Relaxed structures: AsSe

A uniaxial stress strained AsSe along [010]. Positive strain is tensile. The atoms and the rest of the lattice relaxed, so that the only stress is the imposed one.

AsSe (P21/c), -2% uniaxial strain along [010], relaxed in r2SCAN+D3(BJ) (VASP):
{"group": "P2_1/c", "cell": {"a": 6.771, "b": 13.57, "c": 10.087, "beta": 113.56}, "sites": [["As", "4e", 0.0672, 0.1395, 0.4254], ["As", "4e", 0.1437, 0.0223, 0.8848], ["As", "4e", 0.1614, 0.6601, 0.4625], ["As", "4e", 0.3465, 0.6333, 0.1762], ["Se", "4e", 0.1216, 0.231, 0.2409], ["Se", "4e", 0.1513, 0.515, 0.8474], ["Se", "4e", 0.4127, 0.0257, 0.7878], ["Se", "4e", 0.4393, 0.7222, 0.3972]]}

AsSe (P21/c), -2% uniaxial strain along [010], relaxed in rev-vdW-DF2 (VASP):
{"group": "P2_1/c", "cell": {"a": 6.706, "b": 13.492, "c": 9.952, "beta": 113.69}, "sites": [["As", "4e", 0.0711, 0.1379, 0.4338], ["As", "4e", 0.1504, 0.0263, 0.8901], ["As", "4e", 0.1584, 0.6598, 0.4671], ["As", "4e", 0.3512, 0.6354, 0.1727], ["Se", "4e", 0.1322, 0.2315, 0.2444], ["Se", "4e", 0.1553, 0.52, 0.8509], ["Se", "4e", 0.4262, 0.0274, 0.7892], ["Se", "4e", 0.4433, 0.7262, 0.401]]}

AsSe (P21/c), -1% uniaxial strain along [010], relaxed in r2SCAN+D3(BJ) (VASP):
{"group": "P2_1/c", "cell": {"a": 6.756, "b": 13.709, "c": 10.05, "beta": 113.53}, "sites": [["As", "4e", 0.0653, 0.1395, 0.4264], ["As", "4e", 0.1432, 0.02, 0.8859], ["As", "4e", 0.1635, 0.661, 0.4627], ["As", "4e", 0.3491, 0.632, 0.1757], ["Se", "4e", 0.118, 0.2318, 0.2419], ["Se", "4e", 0.1523, 0.5126, 0.8471], ["Se", "4e", 0.412, 0.0253, 0.788], ["Se", "4e", 0.4437, 0.7204, 0.3973]]}

AsSe (P21/c), -1% uniaxial strain along [010], relaxed in rev-vdW-DF2 (VASP):
{"group": "P2_1/c", "cell": {"a": 6.688, "b": 13.63, "c": 9.909, "beta": 113.59}, "sites": [["As", "4e", 0.069, 0.1377, 0.4347], ["As", "4e", 0.1501, 0.0237, 0.8918], ["As", "4e", 0.1605, 0.6609, 0.4674], ["As", "4e", 0.3543, 0.634, 0.1721], ["Se", "4e", 0.1285, 0.2323, 0.2455], ["Se", "4e", 0.1558, 0.5178, 0.8502], ["Se", "4e", 0.4257, 0.027, 0.7896], ["Se", "4e", 0.4478, 0.7245, 0.401]]}

AsSe (P21/c), +1% uniaxial strain along [010], relaxed in r2SCAN+D3(BJ) (VASP):
{"group": "P2_1/c", "cell": {"a": 6.731, "b": 13.986, "c": 9.973, "beta": 113.42}, "sites": [["As", "4e", 0.0608, 0.1398, 0.4283], ["As", "4e", 0.1426, 0.0159, 0.8873], ["As", "4e", 0.1683, 0.662, 0.4636], ["As", "4e", 0.3544, 0.6299, 0.1745], ["Se", "4e", 0.1107, 0.2326, 0.2431], ["Se", "4e", 0.1531, 0.508, 0.8472], ["Se", "4e", 0.4114, 0.0242, 0.7877], ["Se", "4e", 0.4522, 0.7168, 0.3978]]}

AsSe (P21/c), +1% uniaxial strain along [010], relaxed in rev-vdW-DF2 (VASP):
{"group": "P2_1/c", "cell": {"a": 6.668, "b": 13.905, "c": 9.823, "beta": 113.46}, "sites": [["As", "4e", 0.0651, 0.1376, 0.4363], ["As", "4e", 0.1501, 0.0194, 0.8944], ["As", "4e", 0.1652, 0.6622, 0.4688], ["As", "4e", 0.3589, 0.6318, 0.1708], ["Se", "4e", 0.1216, 0.2329, 0.2463], ["Se", "4e", 0.1561, 0.5136, 0.8494], ["Se", "4e", 0.4245, 0.0259, 0.7894], ["Se", "4e", 0.4558, 0.721, 0.4015]]}

AsSe (P21/c), +2% uniaxial strain along [010], relaxed in r2SCAN+D3(BJ) (VASP):
{"group": "P2_1/c", "cell": {"a": 6.726, "b": 14.124, "c": 9.935, "beta": 113.44}, "sites": [["As", "4e", 0.0602, 0.1399, 0.4288], ["As", "4e", 0.1425, 0.0143, 0.8881], ["As", "4e", 0.1701, 0.662, 0.4647], ["As", "4e", 0.3553, 0.6292, 0.1741], ["Se", "4e", 0.1084, 0.2323, 0.2429], ["Se", "4e", 0.1537, 0.5063, 0.8473], ["Se", "4e", 0.4106, 0.0234, 0.7873], ["Se", "4e", 0.4549, 0.7151, 0.3987]]}

AsSe (P21/c), +2% uniaxial strain along [010], relaxed in rev-vdW-DF2 (VASP):
{"group": "P2_1/c", "cell": {"a": 6.661, "b": 14.043, "c": 9.777, "beta": 113.39}, "sites": [["As", "4e", 0.0632, 0.1375, 0.4371], ["As", "4e", 0.1504, 0.0175, 0.8957], ["As", "4e", 0.1676, 0.6625, 0.4697], ["As", "4e", 0.3609, 0.6308, 0.1701], ["Se", "4e", 0.1183, 0.2329, 0.2463], ["Se", "4e", 0.1559, 0.5117, 0.8491], ["Se", "4e", 0.424, 0.0253, 0.7891], ["Se", "4e", 0.4594, 0.7192, 0.402]]}

AsSe (P21/c), +2% uniaxial strain along [010], other dimensions held, relaxed in r2SCAN+D3(BJ) (VASP):
{"group": "P2_1/c", "cell": {"a": 6.749, "b": 14.124, "c": 10.009, "beta": 113.58}, "sites": [["As", "4e", 0.0619, 0.14, 0.4277], ["As", "4e", 0.1415, 0.0149, 0.8864], ["As", "4e", 0.1683, 0.6614, 0.4634], ["As", "4e", 0.353, 0.6297, 0.175], ["Se", "4e", 0.1103, 0.2316, 0.2427], ["Se", "4e", 0.1539, 0.5066, 0.8475], ["Se", "4e", 0.4094, 0.023, 0.7872], ["Se", "4e", 0.4518, 0.7153, 0.3983]]}

AsSe (P21/c), +2% uniaxial strain along [010], other dimensions held, relaxed in rev-vdW-DF2 (VASP):
{"group": "P2_1/c", "cell": {"a": 6.68, "b": 14.043, "c": 9.868, "beta": 113.59}, "sites": [["As", "4e", 0.0648, 0.1378, 0.4358], ["As", "4e", 0.1488, 0.0179, 0.8934], ["As", "4e", 0.1663, 0.6621, 0.468], ["As", "4e", 0.3591, 0.6311, 0.1714], ["Se", "4e", 0.1196, 0.2325, 0.2465], ["Se", "4e", 0.1564, 0.5118, 0.8498], ["Se", "4e", 0.423, 0.025, 0.7894], ["Se", "4e", 0.457, 0.7194, 0.4014]]}
